Relaxed structures: Fe4Mn

In Fe4Mn at 4.5 GPa, every Fe atom was replaced by Al, Cu, Ru or W. Each began in the structure of Fe4Mn, and the atoms and the lattice relaxed at 4.5 GPa within its symmetry.

Fe4Mn (R-3m), at 4.5 GPa, spin-polarized, relaxed in PBE:
{"group": "R-3m", "cell": {"a": 2.447, "c": 30.074}, "sites": [["Fe", "6c", 0, 0, 0.1997], ["Fe", "6c", 0, 0, 0.3998], ["Mn", "3a", 0, 0, 0]]}

Al4Mn (R-3m), at 4.5 GPa, spin-polarized, relaxed in PBE:
{"group": "R-3m", "cell": {"a": 2.747, "c": 33.263}, "sites": [["Al", "6c", 0, 0, 0.2019], ["Al", "6c", 0, 0, 0.3934], ["Mn", "3a", 0, 0, 0]]}

Cu4Mn (R-3m), at 4.5 GPa, spin-polarized, relaxed in PBE:
{"group": "R-3m", "cell": {"a": 2.538, "c": 31.439}, "sites": [["Cu", "6c", 0, 0, 0.1997], ["Cu", "6c", 0, 0, 0.4006], ["Mn", "3a", 0, 0, 0]]}

Ru4Mn (R-3m), at 4.5 GPa, spin-polarized, relaxed in PBE:
{"group": "R-3m", "cell": {"a": 2.662, "c": 32.237}, "sites": [["Mn", "3a", 0, 0, 0], ["Ru", "6c", 0, 0, 0.2003], ["Ru", "6c", 0, 0, 0.3971]]}

W4Mn (R-3m), at 4.5 GPa, relaxed in PBE:
{"group": "R-3m", "cell": {"a": 2.772, "c": 34.274}, "sites": [["Mn", "3a", 0, 0, 0], ["W", "6c", 0, 0, 0.2024], ["W", "6c", 0, 0, 0.3935]]}
